Relaxed structures: Ba3SnTi2O9

Biaxial strain was applied to Ba3SnTi2O9 in the (100) plane. Positive strain is tensile. The atoms and the rest of the lattice relaxed, so that the only stress is the imposed one.

Ba3SnTi2O9 (P4/mmm), -1% biaxial strain in the (100) plane, relaxed in PBE:
{"group": "Pmmm", "cell": {"a": 4.038, "b": 4.108, "c": 12.065}, "sites": [["Ba", "1c", 0, 0, 0.5], ["Ba", "2q", 0, 0, 0.1738], ["O", "1b", 0.5, 0, 0], ["O", "1e", 0, 0.5, 0], ["O", "1h", 0.5, 0.5, 0.5], ["O", "2r", 0, 0.5, 0.3368], ["O", "2s", 0.5, 0, 0.3367], ["O", "2t", 0.5, 0.5, 0.1748], ["Sn", "1f", 0.5, 0.5, 0], ["Ti", "2t", 0.5, 0.5, 0.3365]]}

Ba3SnTi2O9 (P4/mmm), -0.5% biaxial strain in the (100) plane, relaxed in PBE:
{"group": "Pmmm", "cell": {"a": 4.058, "b": 4.093, "c": 12.126}, "sites": [["Ba", "1c", 0, 0, 0.5], ["Ba", "2q", 0, 0, 0.174], ["O", "1b", 0.5, 0, 0], ["O", "1e", 0, 0.5, 0], ["O", "1h", 0.5, 0.5, 0.5], ["O", "2r", 0, 0.5, 0.3368], ["O", "2s", 0.5, 0, 0.3368], ["O", "2t", 0.5, 0.5, 0.175], ["Sn", "1f", 0.5, 0.5, 0], ["Ti", "2t", 0.5, 0.5, 0.3366]]}

Ba3SnTi2O9 (P4/mmm), +0.5% biaxial strain in the (100) plane, relaxed in PBE:
{"group": "Pmmm", "cell": {"a": 4.064, "b": 4.099, "c": 12.248}, "sites": [["Ba", "1c", 0, 0, 0.5], ["Ba", "2q", 0, 0, 0.1743], ["O", "1b", 0.5, 0, 0], ["O", "1e", 0, 0.5, 0], ["O", "1h", 0.5, 0.5, 0.5], ["O", "2r", 0, 0.5, 0.3369], ["O", "2s", 0.5, 0, 0.3369], ["O", "2t", 0.5, 0.5, 0.1752], ["Sn", "1f", 0.5, 0.5, 0], ["Ti", "2t", 0.5, 0.5, 0.3367]]}

Ba3SnTi2O9 (P4/mmm), +1% biaxial strain in the (100) plane, relaxed in PBE:
{"group": "Pmmm", "cell": {"a": 4.051, "b": 4.119, "c": 12.309}, "sites": [["Ba", "1c", 0, 0, 0.5], ["Ba", "2q", 0, 0, 0.1744], ["O", "1b", 0.5, 0, 0], ["O", "1e", 0, 0.5, 0], ["O", "1h", 0.5, 0.5, 0.5], ["O", "2r", 0, 0.5, 0.337], ["O", "2s", 0.5, 0, 0.3369], ["O", "2t", 0.5, 0.5, 0.1754], ["Sn", "1f", 0.5, 0.5, 0], ["Ti", "2t", 0.5, 0.5, 0.3367]]}

Ba3SnTi2O9 (P4/mmm), +1% biaxial strain in the (100) plane, other dimensions held, relaxed in PBE:
{"group": "Pmmm", "cell": {"a": 4.078, "b": 4.119, "c": 12.309}, "sites": [["Ba", "1c", 0, 0, 0.5], ["Ba", "2q", 0, 0, 0.1745], ["O", "1b", 0.5, 0, 0], ["O", "1e", 0, 0.5, 0], ["O", "1h", 0.5, 0.5, 0.5], ["O", "2r", 0, 0.5, 0.337], ["O", "2s", 0.5, 0, 0.3369], ["O", "2t", 0.5, 0.5, 0.1755], ["Sn", "1f", 0.5, 0.5, 0], ["Ti", "2t", 0.5, 0.5, 0.3367]]}
